KErH2 (P-3m1)

This crystal was built from LiLaH2 (P-3m1; itself made from LaI by substitution) by replacing Li by K, then replacing La by Er.

We optimised the atoms and lattice with plane-wave PBEsol in our DFT code, keeping the symmetry. For comparison we relaxed it with the machine-learned potential MACE-MPA-0 and r2SCAN (our DFT code).

Computing times, on virtual CPUs of a shared Intel Xeon (Granite Rapids) server
Method | k-points | One run
PBEsol (our DFT code) | 12×12×5 | 1.7 min on 1 CPU
r2SCAN (our DFT code) | 12×12×5 | 2.4 min on 1 CPU
MACE-MPA-0 | n/a | under 1 s on 1 CPU
One run is the wall time to compute the 4-atom cell from scratch, at fixed geometry with those k-points, plus any analysis of its bands, orbitals and charges, which differs between methods.

A machine-learned potential finds that this structure, once disturbed, distorts and gains at least 131 meV per atom. The density of states is a broadened average over interpolated bands, and can be 20% or more from the value at the Fermi level itself. PBEsol: Without U the 4f levels lie too near the Fermi level. r2SCAN: Without U the 4f levels lie too near the Fermi level. The Fermi velocity is from interpolated bands, which at times puts it 10 to 20% too low. Bulk KErH2 was computed with parallel spins. At its relaxed geometry under PBEsol, the lower of two antiparallel starts ends within 15 meV per magnetic atom, so the true order is left open.

The crystal is trigonal (P-3m1). Its primitive cell in fractional coordinates:
a, b, c = 3.584, 3.584, 7.192 Å; α, β, γ = 90°, 90°, 120°
H 0.6667 0.3333 0.867
H 0.3333 0.6667 0.133
K 0 0 0.5
Er 0 0 0

Property | PBEsol | MACE-MPA-0 | r2SCAN
Formation energy (eV/atom) | −0.226 | −0.197 | −0.288
Spin moment per atom (μB) | 0.65 | n/a | 0.76
Volume per atom (Å³) | 20.00 | 21.57 | 20.00
Density of states at E_F (states/eV per atom) | 1.68 | n/a | 0.66
Highest phonon at Γ (cm⁻¹) | 933 | 1173 | n/a
Mean Fermi velocity (10⁵ m/s) | 0.9 | n/a | 1.5

It has no band gap in PBEsol, and the states at the Fermi level are mainly Er f. All-electron PBE in the program FLEUR disagrees on the density of states at E_F, giving 3.26 states/eV per atom.

At 0 K, PBEsol finds it unstable, with imaginary vibration at the zone centre (down to 42i cm⁻¹).